Relaxed structures: Ge13Si3

In Ge13Si3, every Si atom was replaced by C or Sn. Each began in the structure of Ge13Si3, and the atoms and the lattice relaxed within its symmetry.

Ge13Si3 (R3m), relaxed in r2SCAN (VASP):
{"group": "R3m", "cell": {"a": 3.978, "c": 77.96}, "sites": [["Ge", "3a", 0, 0, 0.1248], ["Ge", "3a", 0, 0, 0.1563], ["Ge", "3a", 0, 0, 0.2513], ["Ge", "3a", 0, 0, 0.3737], ["Ge", "3a", 0, 0, 0.4053], ["Ge", "3a", 0, 0, 0.5003], ["Ge", "3a", 0, 0, 0.5317], ["Ge", "3a", 0, 0, 0.6254], ["Ge", "3a", 0, 0, 0.7493], ["Ge", "3a", 0, 0, 0.7808], ["Ge", "3a", 0, 0, 0.8757], ["Ge", "3a", 0, 0, 0.9072], ["Ge", "3a", 0, 0, 0.9996], ["Si", "3a", 0, 0, 0.0304], ["Si", "3a", 0, 0, 0.282], ["Si", "3a", 0, 0, 0.6562]]}

Ge13Si3 (R3m), relaxed in PBEsol (VASP):
{"group": "R3m", "cell": {"a": 3.975, "c": 77.878}, "sites": [["Ge", "3a", 0, 0, 0.1248], ["Ge", "3a", 0, 0, 0.1563], ["Ge", "3a", 0, 0, 0.2513], ["Ge", "3a", 0, 0, 0.3737], ["Ge", "3a", 0, 0, 0.4053], ["Ge", "3a", 0, 0, 0.5003], ["Ge", "3a", 0, 0, 0.5318], ["Ge", "3a", 0, 0, 0.6254], ["Ge", "3a", 0, 0, 0.7493], ["Ge", "3a", 0, 0, 0.7807], ["Ge", "3a", 0, 0, 0.8758], ["Ge", "3a", 0, 0, 0.9072], ["Ge", "3a", 0, 0, 0.9996], ["Si", "3a", 0, 0, 0.0304], ["Si", "3a", 0, 0, 0.2821], ["Si", "3a", 0, 0, 0.6562]]}

Ge13C3 (R3m), relaxed in PBEsol (VASP):
{"group": "R3m", "cell": {"a": 3.73, "c": 73.744}, "sites": [["C", "3a", 0, 0, 0.0237], ["C", "3a", 0, 0, 0.2879], ["C", "3a", 0, 0, 0.6559], ["Ge", "3a", 0, 0, 0.1231], ["Ge", "3a", 0, 0, 0.156], ["Ge", "3a", 0, 0, 0.2611], ["Ge", "3a", 0, 0, 0.3643], ["Ge", "3a", 0, 0, 0.3976], ["Ge", "3a", 0, 0, 0.5024], ["Ge", "3a", 0, 0, 0.5353], ["Ge", "3a", 0, 0, 0.6292], ["Ge", "3a", 0, 0, 0.7438], ["Ge", "3a", 0, 0, 0.7768], ["Ge", "3a", 0, 0, 0.8817], ["Ge", "3a", 0, 0, 0.9144], ["Ge", "3a", 0, 0, 0.9968]]}

Ge13Sn3 (R3m), relaxed in r2SCAN (VASP):
{"group": "R3m", "cell": {"a": 4.139, "c": 81.147}, "sites": [["Ge", "3a", 0, 0, 0.0016], ["Ge", "3a", 0, 0, 0.1259], ["Ge", "3a", 0, 0, 0.1563], ["Ge", "3a", 0, 0, 0.2456], ["Ge", "3a", 0, 0, 0.3795], ["Ge", "3a", 0, 0, 0.4097], ["Ge", "3a", 0, 0, 0.4991], ["Ge", "3a", 0, 0, 0.5295], ["Ge", "3a", 0, 0, 0.6237], ["Ge", "3a", 0, 0, 0.7526], ["Ge", "3a", 0, 0, 0.783], ["Ge", "3a", 0, 0, 0.8723], ["Ge", "3a", 0, 0, 0.9027], ["Sn", "3a", 0, 0, 0.0341], ["Sn", "3a", 0, 0, 0.2783], ["Sn", "3a", 0, 0, 0.6562]]}

Ge13Sn3 (R3m), relaxed in PBEsol (VASP):
{"group": "R3m", "cell": {"a": 4.132, "c": 81.09}, "sites": [["Ge", "3a", 0, 0, 0.0017], ["Ge", "3a", 0, 0, 0.1259], ["Ge", "3a", 0, 0, 0.1563], ["Ge", "3a", 0, 0, 0.2455], ["Ge", "3a", 0, 0, 0.3796], ["Ge", "3a", 0, 0, 0.4098], ["Ge", "3a", 0, 0, 0.4991], ["Ge", "3a", 0, 0, 0.5295], ["Ge", "3a", 0, 0, 0.6237], ["Ge", "3a", 0, 0, 0.7527], ["Ge", "3a", 0, 0, 0.783], ["Ge", "3a", 0, 0, 0.8723], ["Ge", "3a", 0, 0, 0.9027], ["Sn", "3a", 0, 0, 0.0341], ["Sn", "3a", 0, 0, 0.2782], ["Sn", "3a", 0, 0, 0.6561]]}
